Relaxed structures: HfZr2TiSi8

One point defect at a time was put into HfZr2TiSi8: Zr vacancy; Hf-on-Zr antisite. The perfect cell has 36 atoms. Its lattice was held, and the atoms relaxed.

A neutral Zr vacancy in HfZr2TiSi8 (Amm2), 36-atom cell, relaxed in r2SCAN:
35
Lattice="-7.2746 3.6374 0 0 5.4561 -7.2519 0 -5.4561 -7.2519" pbc="T T T"
Hf -0.021 0.015 -12.969
Si -0.023 -1.821 -10.913
Si -1.854 0.042 -10.857
Si -3.617 1.822 -10.881
Si -5.433 3.638 -10.938
Si -1.836 3.596 -10.857
Si -0.027 1.817 -10.812
Zr -1.835 -1.812 -8.764
Zr -5.51 1.825 -8.768
Zr -5.401 5.444 -8.764
Si -3.552 0.168 -8.103
Si -3.544 3.459 -8.087
Si -0.075 0.129 -8.025
Si -0.061 3.518 -8.038
Si -0.011 -3.645 -7.908
Si -5.36 -0.011 -6.457
Si -1.881 0.027 -6.467
Si -5.393 3.634 -6.518
Si -1.872 3.609 -6.468
Si -5.446 7.29 -6.429
Si -1.871 -3.635 -6.343
Hf -7.261 5.447 -5.75
Ti -3.617 -1.84 -5.697
Hf -7.266 1.813 -5.721
Ti -3.65 1.824 -5.739
Ti -3.642 5.475 -5.699
Si -3.625 -0.005 -3.721
Si 0 0.003 -3.652
Si -5.406 1.814 -3.683
Si -1.846 1.817 -3.684
Si -3.636 3.637 -3.719
Si -5.455 5.461 -3.681
Zr -1.829 -0.008 -1.511
Zr -5.444 3.642 -1.497
Si -3.63 1.826 -0.664

A neutral Zr vacancy in HfZr2TiSi8 (Amm2), 36-atom cell, relaxed in PBEsol:
35
Lattice="-7.2593 3.6284 0 0 5.4427 -7.1146 0 -5.4427 -7.1146" pbc="T T T"
Hf -0.022 0.013 -12.735
Si -0.024 -1.819 -10.7
Si -3.61 1.818 -10.656
Si -5.421 3.63 -10.728
Si -1.85 0.041 -10.64
Si -0.03 1.813 -10.586
Si -1.831 3.588 -10.639
Zr -1.83 -1.811 -8.581
Zr -5.5 1.822 -8.585
Zr -5.383 5.429 -8.582
Si -3.533 0.175 -8.002
Si -3.517 3.437 -7.991
Si -0.093 0.144 -7.931
Si -0.073 3.499 -7.943
Si -0.01 -3.638 -7.793
Si -5.378 3.627 -6.377
Si -5.345 -0.009 -6.308
Si -1.881 0.025 -6.314
Si -1.872 3.601 -6.315
Si -5.434 7.268 -6.278
Si -1.868 -3.625 -6.192
Hf -7.249 5.433 -5.656
Ti -3.61 -1.835 -5.599
Hf -7.253 1.811 -5.623
Ti -3.64 1.819 -5.644
Ti -3.633 5.461 -5.6
Si -3.615 -0.003 -3.647
Si 0.001 0.004 -3.571
Si -5.392 1.81 -3.611
Si -1.843 1.813 -3.612
Si -3.629 3.627 -3.642
Si -5.444 5.447 -3.61
Zr -1.831 -0.004 -1.464
Zr -5.429 3.634 -1.448
Si -3.623 1.823 -0.681

A neutral Hf-on-Zr antisite in HfZr2TiSi8 (Amm2), 36-atom cell, relaxed in r2SCAN:
36
Lattice="-7.2746 3.6374 0 0 5.4561 -7.2519 0 -5.4561 -7.2519" pbc="T T T"
Hf -0.001 -0.002 -12.996
Si -3.633 1.819 -10.962
Si -0.001 -1.819 -10.912
Si -1.843 0.005 -10.928
Si -0.006 1.819 -10.906
Si -5.43 3.637 -10.936
Zr -1.827 -1.817 -8.794
Zr -5.448 1.82 -8.795
Hf -1.826 1.819 -8.798
Zr -5.448 5.455 -8.795
Si -3.634 0.006 -7.967
Si -0.005 0.005 -7.958
Si -3.633 3.631 -7.969
Si -0.004 3.632 -7.956
Si 0 -3.637 -7.948
Si -1.866 -3.638 -6.398
Si -5.408 0.001 -6.402
Si -1.866 0.005 -6.405
Si -5.408 3.638 -6.407
Si -1.866 3.632 -6.405
Si -5.41 7.274 -6.401
Ti -3.636 -1.817 -5.723
Hf -0.001 -1.817 -5.744
Ti -3.638 1.819 -5.725
Hf 0 1.818 -5.746
Ti -3.636 5.455 -5.723
Si -1.843 -1.823 -3.676
Si -3.636 0 -3.718
Si 0 0.001 -3.66
Si -5.43 1.818 -3.684
Si -1.844 1.819 -3.684
Si -3.637 3.637 -3.718
Si -5.43 5.456 -3.684
Zr -1.826 -0.001 -1.542
Zr -5.448 3.637 -1.541
Si -3.637 1.818 -0.706

A neutral Hf-on-Zr antisite in HfZr2TiSi8 (Amm2), 36-atom cell, relaxed in PBEsol:
36
Lattice="-7.2593 3.6284 0 0 5.4427 -7.1146 0 -5.4427 -7.1146" pbc="T T T"
Hf -0.001 -0.001 -12.766
Si -3.626 1.814 -10.753
Si -0.001 -1.815 -10.699
Si -1.84 0.004 -10.72
Si -0.005 1.814 -10.693
Si -5.418 3.628 -10.726
Zr -1.825 -1.814 -8.612
Zr -5.435 1.815 -8.612
Hf -1.824 1.814 -8.614
Zr -5.434 5.441 -8.612
Si -3.627 0.005 -7.851
Si -3.626 3.624 -7.852
Si 0 -3.628 -7.835
Si -0.004 0.004 -7.843
Si -0.003 3.624 -7.842
Si -5.394 0.001 -6.251
Si -1.865 0.004 -6.254
Si -5.394 3.629 -6.255
Si -1.865 3.624 -6.254
Si -5.395 7.256 -6.25
Si -1.865 -3.628 -6.249
Hf -0.001 -1.813 -5.651
Hf 0 1.814 -5.654
Ti -3.628 -1.813 -5.631
Ti -3.63 1.814 -5.634
Ti -3.628 5.441 -5.631
Si -1.841 -1.818 -3.605
Si -3.629 0 -3.645
Si 0 0.001 -3.584
Si -5.418 1.814 -3.611
Si -1.841 1.815 -3.612
Si -3.63 3.628 -3.645
Si -5.418 5.442 -3.611
Zr -1.824 0 -1.497
Zr -5.435 3.628 -1.497
Si -3.63 1.814 -0.729
